Relaxed structures from a DFT study of Al on C's site in C (Fd-3m)

They can include metastable forms, forms that only their symmetry keeps from distorting, and reference structures, such as a clean host or a free molecule. Many lattices were held, and may come from another functional.

A supercell with the defect (1 Al and 63 C atoms, charge -1), relaxed in r2SCAN:
64
Lattice="0 0 7.1222 0 -7.1222 0 7.1222 0 0" pbc="T T T"
Al 0.445 -6.677 0.445
C 4.006 -6.677 0.445
C 2.254 -4.869 0.423
C 0.445 -3.116 0.445
C 4.006 -3.116 0.445
C 5.759 -1.363 0.423
C 5.759 -4.869 0.467
C 2.254 -1.363 0.467
C 3.118 -5.788 1.334
C 1.334 -4.004 1.334
C 4.877 -3.987 1.329
C 3.135 -2.245 1.329
C 6.679 -2.228 1.334
C 4.895 -0.444 1.334
C 6.55 -5.66 1.463
C 1.463 -0.572 1.462
C 4.001 -4.896 2.226
C 2.226 -3.121 2.226
C 5.786 -3.111 2.226
C 4.011 -1.336 2.226
C 2.254 -6.699 2.254
C 5.759 -6.655 2.254
C 0.424 -4.869 2.254
C 0.467 -1.363 2.254
C 1.334 -5.788 3.118
C 4.877 -5.793 3.135
C 3.114 -4.009 3.114
C 6.684 -3.987 3.135
C 1.329 -2.245 3.135
C 4.899 -2.223 3.114
C 3.135 -0.439 3.135
C 6.679 -0.444 3.118
C 0.445 -6.677 4.006
C 4.006 -6.677 4.006
C 2.226 -4.896 4.001
C 5.786 -4.896 4.011
C 0.445 -3.116 4.006
C 4.006 -3.116 4.006
C 2.226 -1.336 4.011
C 5.786 -1.336 4.001
C 3.135 -5.793 4.877
C 6.679 -5.788 4.894
C 1.329 -3.987 4.877
C 4.899 -4.009 4.899
C 3.114 -2.223 4.899
C 6.684 -2.245 4.877
C 1.334 -0.444 4.894
C 4.877 -0.439 4.877
C 2.254 -6.655 5.759
C 5.759 -6.699 5.759
C 0.467 -4.869 5.759
C 4.011 -4.896 5.786
C 2.226 -3.111 5.786
C 5.786 -3.121 5.786
C 0.424 -1.363 5.759
C 4.001 -1.336 5.786
C 1.463 -5.66 6.55
C 6.55 -0.572 6.55
C 4.895 -5.788 6.678
C 3.135 -3.987 6.684
C 6.679 -4.004 6.678
C 1.334 -2.228 6.678
C 4.877 -2.245 6.684
C 3.118 -0.444 6.678

A supercell with the defect (1 Al and 215 C atoms, charge -1), relaxed in r2SCAN:
216
Lattice="0 0 10.6834 0 -10.6834 0 10.6834 0 0" pbc="T T T"
Al 0.446 -10.239 0.445
C 4.01 -10.238 0.445
C 7.564 -10.238 0.445
C 5.787 -8.456 0.445
C 2.259 -8.424 0.423
C 0.445 -6.674 0.445
C 4.021 -6.662 0.442
C 7.553 -6.662 0.448
C 2.227 -4.897 0.445
C 5.787 -4.897 0.445
C 9.346 -4.897 0.445
C 0.445 -3.12 0.445
C 4.021 -3.131 0.448
C 7.553 -3.131 0.442
C 9.314 -1.369 0.423
C 5.787 -1.337 0.445
C 9.315 -8.425 0.467
C 2.259 -1.369 0.467
C 3.122 -9.349 1.335
C 6.674 -9.346 1.337
C 1.334 -7.561 1.334
C 4.899 -7.564 1.336
C 8.429 -7.539 1.333
C 3.119 -5.784 1.336
C 6.67 -5.78 1.335
C 10.237 -5.784 1.337
C 1.337 -4.009 1.337
C 4.903 -4.013 1.335
C 8.454 -4.009 1.336
C 3.145 -2.254 1.333
C 6.674 -2.229 1.336
C 10.239 -2.232 1.335
C 4.899 -0.447 1.337
C 8.451 -0.444 1.334
C 10.107 -9.216 1.467
C 1.467 -0.577 1.468
C 5.787 -10.238 2.227
C 4.008 -8.458 2.225
C 7.557 -8.452 2.231
C 2.225 -6.676 2.225
C 5.785 -6.675 2.227
C 9.343 -6.666 2.231
C 0.445 -4.897 2.227
C 4.009 -4.898 2.227
C 7.565 -4.895 2.227
C 2.231 -3.127 2.231
C 5.789 -3.118 2.227
C 9.349 -3.117 2.225
C 4.017 -1.341 2.231
C 7.566 -1.335 2.225
C 2.259 -10.261 2.259
C 9.315 -10.216 2.259
C 0.423 -8.425 2.259
C 0.468 -1.369 2.259
C 8.429 -9.35 3.145
C 1.334 -9.349 3.123
C 4.899 -9.348 3.12
C 3.115 -7.568 3.115
C 6.672 -7.564 3.119
C 10.241 -7.539 3.145
C 1.336 -5.784 3.12
C 4.896 -5.787 3.117
C 8.455 -5.782 3.119
C 3.119 -4.011 3.119
C 6.678 -4.006 3.117
C 10.238 -4.009 3.12
C 1.333 -2.254 3.145
C 4.901 -2.229 3.119
C 8.459 -2.225 3.115
C 3.145 -0.442 3.145
C 6.675 -0.445 3.12
C 10.239 -0.444 3.123
C 0.445 -10.238 4.01
C 4.021 -10.241 4.021
C 7.553 -10.235 4.021
C 2.225 -8.458 4.008
C 5.785 -8.456 4.008
C 9.343 -8.452 4.017
C 0.442 -6.662 4.021
C 4.006 -6.678 4.006
C 7.566 -6.676 4.008
C 2.228 -4.898 4.009
C 5.787 -4.897 4.007
C 9.346 -4.895 4.008
C 0.448 -3.131 4.021
C 4.008 -3.118 4.008
C 7.568 -3.116 4.006
C 2.231 -1.341 4.017
C 5.789 -1.337 4.009
C 9.349 -1.335 4.008
C 3.119 -9.347 4.899
C 6.67 -9.348 4.903
C 10.237 -9.346 4.9
C 1.336 -7.564 4.899
C 4.896 -7.566 4.896
C 8.455 -7.564 4.901
C 3.117 -5.787 4.896
C 6.676 -5.786 4.897
C 10.238 -5.78 4.903
C 1.335 -4.013 4.903
C 4.897 -4.007 4.897
C 8.457 -4.006 4.896
C 3.119 -2.229 4.901
C 6.678 -2.227 4.896
C 10.238 -2.229 4.899
C 1.337 -0.447 4.9
C 4.903 -0.445 4.903
C 8.454 -0.445 4.899
C 2.227 -10.238 5.787
C 5.787 -10.238 5.787
C 9.346 -10.238 5.787
C 0.445 -8.456 5.787
C 4.009 -8.456 5.785
C 7.565 -8.456 5.788
C 2.228 -6.675 5.785
C 5.787 -6.676 5.787
C 9.346 -6.675 5.788
C 0.445 -4.897 5.787
C 4.007 -4.897 5.787
C 7.567 -4.897 5.787
C 2.228 -3.118 5.788
C 5.787 -3.117 5.787
C 9.346 -3.118 5.785
C 0.445 -1.337 5.787
C 4.009 -1.337 5.788
C 7.565 -1.337 5.785
C 1.337 -9.346 6.674
C 4.903 -9.348 6.67
C 8.454 -9.348 6.675
C 3.119 -7.564 6.673
C 6.678 -7.566 6.678
C 10.238 -7.564 6.675
C 1.335 -5.78 6.67
C 4.897 -5.786 6.677
C 8.457 -5.787 6.678
C 3.117 -4.006 6.678
C 6.676 -4.007 6.677
C 10.238 -4.013 6.67
C 1.336 -2.229 6.675
C 4.896 -2.226 6.678
C 8.455 -2.229 6.673
C 3.119 -0.445 6.675
C 6.67 -0.445 6.67
C 10.236 -0.447 6.674
C 0.445 -10.238 7.564
C 4.021 -10.235 7.552
C 7.553 -10.241 7.552
C 2.231 -8.452 7.556
C 5.789 -8.456 7.565
C 9.349 -8.458 7.566
C 0.448 -6.662 7.552
C 4.008 -6.675 7.566
C 7.568 -6.678 7.568
C 2.228 -4.895 7.565
C 5.787 -4.897 7.567
C 9.346 -4.898 7.565
C 0.442 -3.131 7.552
C 4.006 -3.116 7.568
C 7.566 -3.118 7.566
C 2.225 -1.335 7.566
C 5.785 -1.337 7.565
C 9.342 -1.341 7.556
C 3.145 -9.35 8.429
C 1.333 -7.538 8.429
C 10.241 -2.254 8.429
C 8.429 -0.442 8.429
C 6.674 -9.347 8.454
C 10.239 -9.349 8.451
C 4.901 -7.564 8.455
C 8.459 -7.568 8.459
C 3.119 -5.782 8.455
C 6.678 -5.787 8.457
C 10.238 -5.784 8.454
C 1.336 -4.009 8.454
C 4.896 -4.006 8.457
C 8.455 -4.011 8.455
C 3.115 -2.224 8.459
C 6.672 -2.229 8.455
C 1.334 -0.444 8.451
C 4.899 -0.445 8.454
C 9.314 -10.261 9.314
C 2.259 -10.216 9.315
C 5.787 -10.238 9.346
C 4.017 -8.452 9.342
C 7.566 -8.458 9.348
C 0.468 -8.424 9.314
C 2.231 -6.666 9.342
C 5.789 -6.675 9.346
C 9.349 -6.676 9.348
C 0.445 -4.897 9.346
C 4.009 -4.895 9.346
C 7.565 -4.898 9.346
C 2.225 -3.117 9.349
C 5.785 -3.118 9.346
C 9.342 -3.127 9.342
C 0.423 -1.369 9.315
C 4.008 -1.335 9.349
C 7.556 -1.341 9.342
C 1.467 -9.216 10.107
C 10.106 -0.577 10.107
C 4.899 -9.346 10.237
C 8.451 -9.349 10.239
C 6.675 -7.564 10.238
C 10.239 -7.561 10.239
C 3.145 -7.538 10.241
C 1.337 -5.784 10.237
C 4.903 -5.78 10.239
C 8.454 -5.784 10.238
C 3.119 -4.009 10.238
C 6.67 -4.013 10.239
C 10.236 -4.009 10.237
C 8.429 -2.254 10.241
C 1.334 -2.232 10.24
C 4.899 -2.229 10.238
C 3.122 -0.444 10.24
C 6.674 -0.447 10.237

A supercell with the defect (1 Al and 63 C atoms, charge -1), relaxed in HSE06 with r2SCAN's correction to the forces for the k-mesh:
64
Lattice="0 0 7.0868 0 -7.0868 0 7.0868 0 0" pbc="T T T"
Al 0.443 -6.644 0.442
C 3.987 -6.645 0.442
C 2.244 -4.844 0.422
C 0.444 -3.101 0.442
C 3.987 -3.101 0.442
C 5.73 -1.358 0.422
C 5.73 -4.844 0.462
C 2.244 -1.358 0.462
C 3.101 -5.758 1.328
C 1.327 -3.984 1.328
C 4.852 -3.966 1.323
C 3.119 -2.233 1.323
C 6.644 -2.215 1.328
C 4.87 -0.441 1.328
C 6.513 -5.627 1.46
C 1.458 -0.572 1.459
C 2.244 -6.664 2.243
C 5.73 -6.625 2.243
C 3.983 -4.872 2.214
C 0.424 -4.844 2.243
C 2.216 -3.106 2.214
C 5.758 -3.097 2.214
C 0.464 -1.358 2.243
C 3.992 -1.33 2.214
C 1.327 -5.758 3.103
C 4.852 -5.763 3.121
C 3.097 -3.988 3.099
C 6.649 -3.966 3.121
C 1.322 -2.233 3.121
C 4.873 -2.212 3.099
C 3.119 -0.436 3.121
C 6.644 -0.441 3.103
C 0.444 -6.645 3.985
C 3.987 -6.645 3.986
C 2.216 -4.872 3.981
C 5.758 -4.872 3.99
C 0.444 -3.101 3.986
C 3.987 -3.101 3.985
C 2.216 -1.33 3.99
C 5.758 -1.33 3.981
C 3.119 -5.763 4.854
C 6.644 -5.758 4.871
C 1.322 -3.966 4.854
C 4.873 -3.988 4.875
C 3.098 -2.212 4.875
C 6.649 -2.233 4.854
C 1.327 -0.441 4.871
C 4.852 -0.436 4.854
C 5.73 -6.665 5.728
C 2.244 -6.625 5.728
C 0.464 -4.844 5.728
C 0.424 -1.358 5.728
C 3.992 -4.872 5.757
C 2.216 -3.097 5.757
C 5.758 -3.106 5.757
C 3.983 -1.33 5.757
C 1.458 -5.628 6.515
C 6.514 -0.572 6.515
C 4.87 -5.758 6.646
C 6.644 -3.984 6.646
C 1.327 -2.216 6.646
C 3.101 -0.441 6.646
C 3.119 -3.966 6.651
C 4.852 -2.233 6.651

A supercell with the defect (1 Al and 63 C atoms, charge -1), relaxed in PBEsol with r2SCAN's correction to the forces for the k-mesh:
64
Lattice="0 0 7.1099 0 -7.1099 0 7.1099 0 0" pbc="T T T"
Al 0.445 -6.666 0.444
C 4 -6.666 0.443
C 2.251 -4.86 0.423
C 0.445 -3.111 0.443
C 4 -3.111 0.444
C 5.749 -1.363 0.423
C 5.749 -4.86 0.463
C 2.251 -1.362 0.463
C 3.111 -5.777 1.333
C 1.331 -3.997 1.333
C 4.867 -3.979 1.328
C 3.129 -2.241 1.328
C 6.666 -2.223 1.333
C 4.886 -0.442 1.333
C 6.532 -5.644 1.466
C 1.464 -0.576 1.466
C 2.251 -6.686 2.25
C 5.749 -6.647 2.25
C 0.425 -4.86 2.25
C 3.995 -4.888 2.222
C 2.223 -3.116 2.222
C 5.777 -3.107 2.222
C 0.465 -1.363 2.25
C 4.005 -1.334 2.222
C 1.331 -5.777 3.113
C 4.867 -5.782 3.131
C 3.108 -4.001 3.109
C 6.671 -3.979 3.131
C 1.326 -2.241 3.131
C 4.889 -2.219 3.109
C 3.129 -0.437 3.131
C 6.666 -0.442 3.113
C 0.445 -6.666 3.998
C 4 -6.666 3.999
C 2.223 -4.888 3.994
C 5.777 -4.888 4.003
C 0.445 -3.111 3.999
C 4 -3.111 3.998
C 2.223 -1.335 4.003
C 5.777 -1.334 3.994
C 3.129 -5.782 4.869
C 6.666 -5.777 4.887
C 1.326 -3.979 4.869
C 4.889 -4.001 4.891
C 3.108 -2.219 4.891
C 6.671 -2.241 4.869
C 1.331 -0.442 4.887
C 4.868 -0.437 4.869
C 5.749 -6.686 5.747
C 2.251 -6.647 5.747
C 0.465 -4.86 5.747
C 0.425 -1.363 5.747
C 4.005 -4.888 5.775
C 2.223 -3.107 5.775
C 5.777 -3.116 5.775
C 3.996 -1.335 5.775
C 1.464 -5.644 6.534
C 6.533 -0.576 6.534
C 4.886 -5.777 6.667
C 3.129 -3.979 6.673
C 6.666 -3.997 6.667
C 1.331 -2.223 6.668
C 4.868 -2.241 6.673
C 3.111 -0.442 6.668
